Relaxed structures: SrHfO3

Biaxial strain was applied to SrHfO3 in the (001) plane. Positive strain is tensile. The atoms and the rest of the lattice relaxed, so that the only stress is the imposed one.

SrHfO3 (Pnma), +1.2% biaxial strain in the (001) plane, relaxed in PBEsol (Quantum ESPRESSO):
{"group": "Pnma", "cell": {"a": 5.849, "b": 8.224, "c": 5.684}, "sites": [["Hf", "4b", 0, 0, 0.5], ["O", "4c", 0.0183, 0.75, 0.5688], ["O", "8d", 0.214, 0.537, 0.2126], ["Sr", "4c", 0.0332, 0.25, 0.9919]]}

SrHfO3 (Pnma), +2.4% biaxial strain in the (001) plane, relaxed in PBEsol (Quantum ESPRESSO):
{"group": "Pnma", "cell": {"a": 5.918, "b": 8.322, "c": 5.63}, "sites": [["Hf", "4b", 0, 0, 0.5], ["O", "4c", 0.0188, 0.75, 0.5651], ["O", "8d", 0.2129, 0.5357, 0.2103], ["Sr", "4c", 0.0369, 0.25, 0.9901]]}

SrHfO3 (Pnma), +3.6% biaxial strain in the (001) plane, relaxed in PBEsol (Quantum ESPRESSO):
{"group": "Pnma", "cell": {"a": 5.988, "b": 8.419, "c": 5.578}, "sites": [["Hf", "4b", 0, 0, 0.5], ["O", "4c", 0.0193, 0.75, 0.5612], ["O", "8d", 0.2118, 0.5345, 0.2081], ["Sr", "4c", 0.0413, 0.25, 0.9882]]}

SrHfO3 (Pnma), +3.6% biaxial strain in the (001) plane, other dimensions held, relaxed in PBEsol (Quantum ESPRESSO):
{"group": "Pnma", "cell": {"a": 5.988, "b": 8.419, "c": 5.739}, "sites": [["Hf", "4b", 0, 0, 0.5], ["O", "4c", 0.0177, 0.75, 0.5622], ["O", "8d", 0.2181, 0.534, 0.2167], ["Sr", "4c", 0.0345, 0.25, 0.9907]]}
